Relaxed structures: Ge2Si3C3

One point defect at a time was put into Ge2Si3C3: C vacancy (site 2 of 2); Si vacancy (3-fold site). The perfect cell has 32 atoms. Its lattice was held, and the atoms relaxed.

A neutral C vacancy (site 2 of 2) in Ge2Si3C3 (Amm2), 32-atom cell, relaxed in PBEsol (GPAW):
{"group": "Imm2", "cell": {"a": 6.827, "b": 13.025, "c": 9.56}, "sites": [["C", "2b", 0, 0.5, 0.6263], ["C", "4d", 0, 0.2391, 0.6341], ["C", "8e", 0.2411, 0.3751, 0.8571], ["C", "8e", 0.2497, 0.3722, 0.3768], ["Ge", "4d", 0, 0.1094, 0.4842], ["Ge", "4d", 0, 0.1311, 0.9815], ["Ge", "4d", 0, 0.3686, 0.5023], ["Ge", "4d", 0, 0.382, 0.9696], ["Si", "2a", 0, 0, 0.135], ["Si", "2b", 0, 0.5, 0.1536], ["Si", "4c", 0.2049, 0, 0.7764], ["Si", "4c", 0.22, 0.5, 0.7509], ["Si", "4d", 0, 0.2603, 0.1403], ["Si", "8e", 0.2206, 0.246, 0.7592]]}

A neutral Si vacancy (3-fold site) in Ge2Si3C3 (Amm2), 32-atom cell, relaxed in PBEsol (GPAW):
{"group": "Imm2", "cell": {"a": 6.827, "b": 13.025, "c": 9.56}, "sites": [["C", "2a", 0, 0, 0.622], ["C", "2b", 0, 0.5, 0.6159], ["C", "4d", 0, 0.2492, 0.6216], ["C", "8e", 0.2457, 0.1231, 0.8601], ["C", "8e", 0.2487, 0.1239, 0.3496], ["Ge", "4d", 0, 0.0941, 0.9806], ["Ge", "4d", 0, 0.1245, 0.4873], ["Ge", "4d", 0, 0.3695, 0.9589], ["Ge", "4d", 0, 0.375, 0.4865], ["Si", "2b", 0, 0.5, 0.1168], ["Si", "4c", 0.228, 0, 0.7473], ["Si", "4c", 0.2348, 0.5, 0.7369], ["Si", "4d", 0, 0.239, 0.1191], ["Si", "8e", 0.2256, 0.2473, 0.7486]]}
